Relaxed structures: Ga2NAs

In Ga2NAs, one N atom in 7 was replaced by C, O or S. All runs used one cell of 28 atoms, in which the atoms and the lattice relaxed.

Ga2NAs (R3m), relaxed in PBEsol (VASP):
{"group": "R3m", "cell": {"a": 3.575, "c": 18.069}, "sites": [["As", "3a", 0, 0, 0.1223], ["Ga", "3a", 0, 0, 0.5168], ["Ga", "3a", 0, 0, 0.9864], ["N", "3a", 0, 0, 0.6245]]}

Ga2NAs (R3m), relaxed in MS2 (VASP):
{"group": "R3m", "cell": {"a": 3.578, "c": 17.948}, "sites": [["As", "3a", 0, 0, 0.8771], ["Ga", "3a", 0, 0, 0.0136], ["Ga", "3a", 0, 0, 0.4835], ["N", "3a", 0, 0, 0.3758]]}

C substituting for N in Ga2NAs (R3m), 1 in 7, relaxed in PBEsol (VASP):
{"group": "R3", "cell": {"a": 9.385, "c": 18.249}, "sites": [["As", "3a", 0, 0, 0.3068], ["As", "9b", 0.0471, 0.2385, 0.9746], ["As", "9b", 0.1409, 0.7151, 0.3065], ["C", "3a", 0, 0, 0.8046], ["Ga", "3a", 0, 0, 0.4424], ["Ga", "3a", 0, 0, 0.912], ["Ga", "9b", 0.0477, 0.2371, 0.5775], ["Ga", "9b", 0.0489, 0.2388, 0.1088], ["Ga", "9b", 0.1439, 0.7159, 0.91], ["Ga", "9b", 0.1468, 0.7135, 0.4426], ["N", "9b", 0.0458, 0.2355, 0.471], ["N", "9b", 0.1445, 0.7139, 0.8037]]}

C substituting for N in Ga2NAs (R3m), 1 in 7, relaxed in MS2 (VASP):
{"group": "R3", "cell": {"a": 9.384, "c": 18.135}, "sites": [["As", "3a", 0, 0, 0.3062], ["As", "9b", 0.0467, 0.2385, 0.9741], ["As", "9b", 0.14, 0.7166, 0.3061], ["C", "3a", 0, 0, 0.8045], ["Ga", "3a", 0, 0, 0.443], ["Ga", "3a", 0, 0, 0.9124], ["Ga", "9b", 0.0487, 0.2362, 0.5785], ["Ga", "9b", 0.0503, 0.2406, 0.109], ["Ga", "9b", 0.1452, 0.7176, 0.9094], ["Ga", "9b", 0.146, 0.7119, 0.4424], ["N", "9b", 0.0459, 0.2349, 0.4718], ["N", "9b", 0.145, 0.7144, 0.8033]]}

S substituting for N in Ga2NAs (R3m), 1 in 7, relaxed in PBEsol (VASP):
{"group": "R3", "cell": {"a": 9.729, "c": 17.94}, "sites": [["As", "3a", 0, 0, 0.4096], ["As", "9b", 0.0494, 0.8088, 0.0768], ["As", "9b", 0.1367, 0.4185, 0.4091], ["Ga", "3a", 0, 0, 0.2714], ["Ga", "3a", 0, 0, 0.7833], ["Ga", "9b", 0.0431, 0.8095, 0.4693], ["Ga", "9b", 0.05, 0.6105, 0.6095], ["Ga", "9b", 0.1394, 0.4296, 0.2728], ["Ga", "9b", 0.1456, 0.4292, 0.8], ["N", "9b", 0.0369, 0.8073, 0.5782], ["N", "9b", 0.1563, 0.4382, 0.9089], ["S", "3a", 0, 0, 0.912]]}

S substituting for N in Ga2NAs (R3m), 1 in 7, relaxed in MS2 (VASP):
{"group": "R3", "cell": {"a": 9.732, "c": 17.839}, "sites": [["As", "3a", 0, 0, 0.7326], ["As", "9b", 0.0491, 0.2472, 0.3994], ["As", "9b", 0.1412, 0.7162, 0.7328], ["Ga", "3a", 0, 0, 0.3601], ["Ga", "3a", 0, 0, 0.8714], ["Ga", "9b", 0.0441, 0.2361, 0.5357], ["Ga", "9b", 0.0491, 0.2344, 0.0097], ["Ga", "9b", 0.1064, 0.7243, 0.8673], ["Ga", "9b", 0.1429, 0.7112, 0.3407], ["N", "9b", 0.0527, 0.2276, 0.901], ["N", "9b", 0.14, 0.7035, 0.2317], ["S", "3a", 0, 0, 0.2312]]}
